Monoclinic Ti2Cu3 from first principles

Ti2Cu3 was modelled from Ti2Pd3 (C2/m) by replacing Pd by Cu.

Method
Structure relaxed by r2SCAN in a DFT program. Relaxed separately: the hybrid HSE06.

Computing times, on virtual CPUs of a shared Intel Xeon server
Method | k-points | One run
r2SCAN | 11×11×8 | 2 min on 1 CPU
HSEsol | 9×9×7 | 1.9 min on 4 CPUs
HSE06 | 9×9×7 | 1.7 min on 6 CPUs
One run is the wall time to compute the 5-atom cell from scratch, at fixed geometry with those k-points, plus any analysis of its bands, orbitals and charges, which differs between methods.

The cell's proportions changed by 55% as it relaxed. The plasma energy is the unscreened one, from the bands' slopes on the Fermi surface, which was sampled on a fine grid of its own, and not on the k-mesh. It is not the plasmon's energy, which is shifted by transitions between bands. Among metals that have been measured, Drude fits to optical data mostly come within 10% of such values for simple and noble metals. They are up to about 40% lower for transition metals and their compounds, and lower still for strongly correlated ones. The mean over directions is a root mean square. The product ρλ of resistivity and mean free path follows from the Fermi surface alone, which was sampled on a fine grid of its own, and not on the k-mesh. It assumes one mean free path λ for all electrons, and gives neither ρ nor λ by itself. The smaller it is, the less resistivity a thin film's or wire's surfaces add. As a guide to real films it is rough: among metals that have been measured, fits to resistivity against thickness match it for some, and are larger for most, at times tenfold. The mean over directions is a harmonic one. HSE06 tends to make a metal's bands too wide and its moments too large, so a GGA is often nearer to measurement.

Structure
The crystal is monoclinic (C2/m). Its primitive cell in POSCAR format:
Ti2Cu3
1.0
4.4139 -1.4758 -0.3641
4.4139 1.4758 -0.3641
-4.5708 0 5.6142
Ti Cu
2 3
Direct
0.4081 0.4081 0.2129
0.5919 0.5919 0.7871
0 0 0
0.2167 0.2167 0.617
0.7833 0.7833 0.383

Properties
Method | Formation energy (eV/atom) | Volume per atom (Å³) | Drude plasma energy (mean over directions), in eV | Resistivity times mean free path, ρλ (mean over directions), in 10⁻¹⁶ Ω m²
r2SCAN | −0.047 | 13.65 | 3.19 | 15.3
HSE06 | −0.006 | 13.90 | n/a | n/a

It has no band gap in r2SCAN, and the states at the Fermi level are mainly Ti d. It has none in HSEsol or HSE06 either. The machine-learned potential MACE-MPA-0 has no result, as it relaxes the crystal to another structure. The force field EAM has no result, as it relaxes the crystal to another structure.